Computed properties of LiNbPtCd (F-43m)

This crystal was derived from LiNbPtZn (F-43m) by replacing Zn by Cd.

Structure relaxed by r2SCAN in the program VASP. Also run on that structure: the hybrid HSE06 (Quantum ESPRESSO).

Computing times, on virtual CPUs of a shared Intel Xeon server
Method | k-points | One run
r2SCAN (VASP) | 8×8×8 | not given
rSCAN (GPAW) | 8×8×8 | 78 s on 2 CPUs
HSE06 (Quantum ESPRESSO) | 4×4×4 | not given
LC-ωPBE (VASP) | 4×4×4 | not given
PBEsol+DMFT (w2dynamics) | 16×16×16 | not given
One run is the wall time to compute the 4-atom cell from scratch, at fixed geometry with those k-points, plus any analysis of its bands, orbitals and charges, which differs between methods. Semilocal runs correct the energies, forces and stresses of LC-ωPBE (VASP) for a coarse k-mesh, and a single run's time leaves them out. DMFT's k-points and times are for primitive cells, which can have fewer atoms, and one run covers its bands and all the iterations of its loop.

Spin-orbit coupling is left out of the gap, though the crystal holds Pt. A mobility here is the drift mobility that phonons alone allow, with no impurities, defects or alloy disorder; a Hall mobility can be 0.6 to 2 times that. It is from the Boltzmann equation at the r2SCAN geometry, with bands fitted to a separate HSE06 run and spin–orbit coupling added. The phonons and couplings are PBEsol's, as the program for them takes no meta-GGA. The phonons are adjusted to match the speeds of sound and zone-centre vibrations of r2SCAN (VASP), and PBEsol's permittivity is lowered by a rule tuned to measured ones. In tests with r2SCAN the mobility was 0.7 to 1.2 times the highest measured one for the purest crystals (Si, Ge, GaAs and InP). Across 33 crystals this ratio was typically 1.3, as it was with PBEsol, and between 0.8 and 5 in four cases out of five. A change of under about 10% can be numerical.

Method | Band gap (eV) | Formation energy (eV/atom) | Volume per atom (Å³) | Hole mobility at 300 K (mean over directions), in cm²/(V s)
r2SCAN | 0.74 | −0.386 | 15.99 | 635
HSE06 | 1.03 | n/a | n/a | n/a

In r2SCAN the gap is indirect; the valence edge is mainly Pt d, Pt p and Cd p; the conduction edge is mainly Nb d. LC-ωPBE typically makes a semiconductor's gap 4.5 eV too wide. The hybrid LC-ωPBE in the program VASP disagrees on the band gap, giving 5.08 eV. HLE16 in the program VASP disagrees on the band gap, giving 0.07 eV. Dynamical mean-field theory (PBEsol+DMFT in w2dynamics; U = 3 eV and J = 0.48 eV on Nb d) describes the paramagnet at 600 K. Such results depend on U and J, and a gap is typically 0.6 eV off. The paramagnet is an insulator, whose states are 51% Nb d just below the gap and 75% just above. It has a gap of about 0.5 eV and no large unscreened d moment.

At 0 K, r2SCAN finds no imaginary vibration at the zone centre.

The crystal is cubic (F-43m). Its primitive cell in extended XYZ format, in Å:
4
Lattice="0 3.1743 3.1743 3.1743 0 3.1743 3.1743 3.1743 0" pbc="T T T"
Li 0 0 0
Cd 1.587 1.587 1.587
Nb 4.762 4.762 4.762
Pt 3.174 3.174 3.174